Relaxed structures: ZnSnP2

In ZnSnP2, one Zn atom in 8 was replaced by Cu or Ag. All runs used one cell of 32 atoms, in which the atoms and the lattice relaxed.

Cu substituting for Zn in ZnSnP2 (I-42d), 1 in 8, relaxed in r2SCAN (VASP):
{"group": "I-4", "cell": {"a": 7.941, "c": 22.691}, "sites": [["Cu", "2d", 0, 0.5, 0.75], ["P", "8g", 0.0104, 0.7397, 0.3124], ["P", "8g", 0.0112, 0.2392, 0.5625], ["P", "8g", 0.0113, 0.2382, 0.063], ["P", "8g", 0.012, 0.7303, 0.8105], ["Sn", "4e", 0, 0, 0.2491], ["Sn", "4f", 0, 0.5, 0.0005], ["Sn", "8g", 0.2469, 0.2508, 0.8742], ["Zn", "2a", 0, 0, 0], ["Zn", "2b", 0, 0, 0.5], ["Zn", "2c", 0, 0.5, 0.25], ["Zn", "8g", 0.248, 0.7493, 0.8742]]}

Cu substituting for Zn in ZnSnP2 (I-42d), 1 in 8, relaxed in PBEsol (VASP):
{"group": "I-4", "cell": {"a": 7.907, "c": 22.609}, "sites": [["Cu", "2d", 0, 0.5, 0.75], ["P", "8g", 0.0117, 0.7386, 0.3124], ["P", "8g", 0.0124, 0.2379, 0.5626], ["P", "8g", 0.0125, 0.237, 0.063], ["P", "8g", 0.0133, 0.7285, 0.8103], ["Sn", "4e", 0, 0, 0.2488], ["Sn", "4f", 0, 0.5, 0.0004], ["Sn", "8g", 0.2466, 0.2507, 0.8741], ["Zn", "2a", 0, 0, 0], ["Zn", "2b", 0, 0, 0.5], ["Zn", "2c", 0, 0.5, 0.25], ["Zn", "8g", 0.2478, 0.7495, 0.8742]]}

Ag substituting for Zn in ZnSnP2 (I-42d), 1 in 8, relaxed in r2SCAN (VASP):
{"group": "I-4", "cell": {"a": 7.984, "c": 22.809}, "sites": [["Ag", "2d", 0, 0.5, 0.75], ["P", "8g", 0.0098, 0.2376, 0.5631], ["P", "8g", 0.0103, 0.7393, 0.3122], ["P", "8g", 0.0112, 0.2417, 0.0611], ["P", "8g", 0.0127, 0.7441, 0.8152], ["Sn", "4e", 0, 0, 0.2492], ["Sn", "4f", 0, 0.5, 0.5018], ["Sn", "8g", 0.2475, 0.7497, 0.1248], ["Zn", "2a", 0, 0, 0], ["Zn", "2b", 0, 0, 0.5], ["Zn", "2c", 0, 0.5, 0.25], ["Zn", "8g", 0.2471, 0.7485, 0.3759]]}

Ag substituting for Zn in ZnSnP2 (I-42d), 1 in 8, relaxed in PBEsol (VASP):
{"group": "I-4", "cell": {"a": 7.947, "c": 22.722}, "sites": [["Ag", "2d", 0, 0.5, 0.75], ["P", "8g", 0.011, 0.2363, 0.5632], ["P", "8g", 0.0114, 0.7381, 0.3121], ["P", "8g", 0.0125, 0.2404, 0.0611], ["P", "8g", 0.0142, 0.7417, 0.8149], ["Sn", "4e", 0, 0, 0.2491], ["Sn", "4f", 0, 0.5, 0.5019], ["Sn", "8g", 0.2474, 0.7501, 0.1249], ["Zn", "2a", 0, 0, 0], ["Zn", "2b", 0, 0, 0.5], ["Zn", "2c", 0, 0.5, 0.25], ["Zn", "8g", 0.247, 0.7484, 0.3758]]}
